Relaxed structures: Cd2PCl

Films of Cd2PCl with (11-20) faces were cut to different thicknesses. Each has the bulk's composition, and bare surfaces. Indices refer to the conventional cell of the ordered crystal (P3m1). The in-plane lattice was held at the bulk's, and all atoms relaxed.

Cd2PCl (P3m1), relaxed in r2SCAN (VASP):
{"group": "P3m1", "cell": {"a": 4.328, "c": 6.916}, "sites": [["Cd", "1a", 0, 0, 0.5461], ["Cd", "1c", "2/3", "1/3", 0.932], ["Cl", "1c", "2/3", "1/3", 0.3742], ["P", "1a", 0, 0, 0.8994]]}

Cd2PCl (P3m1), relaxed in PBE (SIESTA):
{"group": "P3m1", "cell": {"a": 4.375, "c": 7.039}, "sites": [["Cd", "1a", 0, 0, 0.5497], ["Cd", "1c", "2/3", "1/3", 0.9286], ["Cl", "1c", "2/3", "1/3", 0.3735], ["P", "1a", 0, 0, 0.9]]}

The (11-20) surface of Cd2PCl (P3m1), 4.3 Å film, relaxed in r2SCAN (VASP):
8
Lattice="6.916 0 0 0 7.4959 0 0 0 15.1394" pbc="T T F"
P 0.725 3.943 6.002
Cd 3.024 4.058 6.759
Cl 4.496 6.152 7.083
Cd 0.388 2.088 7.589
Cd 0.388 5.836 7.551
Cl 4.496 2.404 8.057
Cd 3.024 0.31 8.38
P 0.725 0.195 9.138

The (11-20) surface of Cd2PCl (P3m1), 4.3 Å film, relaxed in PBE (SIESTA):
8
Lattice="7.0399 0 0 0 7.5774 0 0 0 15.1394" pbc="T T F"
P 0.755 3.989 5.983
Cd 3.066 4.089 6.798
Cl 4.578 6.225 7.026
Cd 0.389 2.114 7.587
Cd 0.389 5.903 7.552
Cl 4.578 2.436 8.113
Cd 3.066 0.3 8.342
P 0.755 0.201 9.156

The (11-20) surface of Cd2PCl (P3m1), 6.4 Å film, relaxed in r2SCAN (VASP):
12
Lattice="6.916 0 0 0 7.4959 0 0 0 17.2787" pbc="T T F"
P 0.71 3.575 6.192
Cd 3.023 4.047 6.735
Cl 4.458 6.162 6.785
Cd 0.381 5.881 6.987
Cd 3.196 0.081 8.639
P 0.737 0.206 8.639
Cl 4.363 2.544 8.639
Cd 0.46 2.813 8.639
Cd 0.381 5.881 10.292
Cd 3.023 4.047 10.544
Cl 4.458 6.162 10.493
P 0.71 3.575 11.087

The (11-20) surface of Cd2PCl (P3m1), 6.4 Å film, relaxed in PBEsol (VASP):
12
Lattice="6.8302 0 0 0 7.4296 0 0 0 17.2787" pbc="T T F"
P 0.695 3.523 6.198
Cd 2.984 4.025 6.776
Cl 4.413 6.114 6.799
Cd 0.377 5.816 7.011
Cd 3.152 0.08 8.639
P 0.706 0.217 8.639
Cl 4.323 2.517 8.639
Cd 0.458 2.808 8.639
Cd 0.377 5.816 10.268
Cd 2.984 4.025 10.502
Cl 4.413 6.114 10.48
P 0.695 3.523 11.081

The (11-20) surface of Cd2PCl (P3m1), 6.4 Å film, relaxed in PBE (SIESTA):
12
Lattice="7.0399 0 0 0 7.5774 0 0 0 17.2787" pbc="T T F"
P 0.74 3.612 6.166
Cd 3.076 4.088 6.733
Cl 4.535 6.232 6.756
Cd 0.395 5.946 6.97
Cd 3.209 0.061 8.639
P 0.73 0.217 8.639
Cl 4.444 2.558 8.639
Cd 0.488 2.873 8.639
Cd 0.395 5.946 10.309
Cd 3.076 4.088 10.545
Cl 4.535 6.232 10.522
P 0.74 3.612 11.113

The (11-20) surface of Cd2PCl (P3m1), 8.6 Å film, relaxed in r2SCAN (VASP):
16
Lattice="6.916 0 0 0 7.4959 0 0 0 19.4181" pbc="T T F"
P 0.724 3.716 6.002
Cd 3.013 4.021 6.733
Cl 4.486 6.103 7.067
Cd 0.416 5.822 7.243
Cd 0.428 2.604 8.27
Cl 4.352 2.51 8.553
Cd 3.145 0.069 8.716
P 0.702 0.14 8.882
P 0.702 3.888 10.536
Cd 3.145 3.817 10.702
Cl 4.352 6.258 10.866
Cd 0.428 6.352 11.148
Cd 0.416 2.074 12.175
Cl 4.486 2.356 12.351
Cd 3.013 0.273 12.685
P 0.724 7.464 13.417

The (11-20) surface of Cd2PCl (P3m1), 8.6 Å film, relaxed in PBEsol (VASP):
16
Lattice="6.8302 0 0 0 7.4296 0 0 0 19.4181" pbc="T T F"
P 0.716 3.679 6.006
Cd 2.976 3.994 6.794
Cl 4.442 6.061 7.085
Cd 0.413 5.761 7.272
Cd 0.424 2.582 8.262
Cl 4.31 2.484 8.568
Cd 3.101 0.064 8.727
P 0.67 0.141 8.904
P 0.67 3.856 10.514
Cd 3.101 3.779 10.691
Cl 4.31 6.199 10.85
Cd 0.424 6.297 11.156
Cd 0.413 2.046 12.146
Cl 4.442 2.346 12.333
Cd 2.976 0.279 12.624
P 0.716 7.394 13.413

The (11-20) surface of Cd2PCl (P3m1), 8.6 Å film, relaxed in PBE (SIESTA):
16
Lattice="7.0399 0 0 0 7.5774 0 0 0 19.4181" pbc="T T F"
P 0.763 3.771 5.956
Cd 3.068 4.073 6.735
Cl 4.564 6.205 6.994
Cd 0.415 5.881 7.248
Cd 0.456 2.589 8.206
Cl 4.433 2.541 8.55
Cd 3.167 0.071 8.673
P 0.709 0.127 8.918
P 0.709 3.916 10.5
Cd 3.167 3.859 10.745
Cl 4.433 6.329 10.868
Cd 0.456 6.378 11.212
Cd 0.415 2.092 12.17
Cl 4.564 2.417 12.424
Cd 3.068 0.284 12.683
P 0.763 7.56 13.462
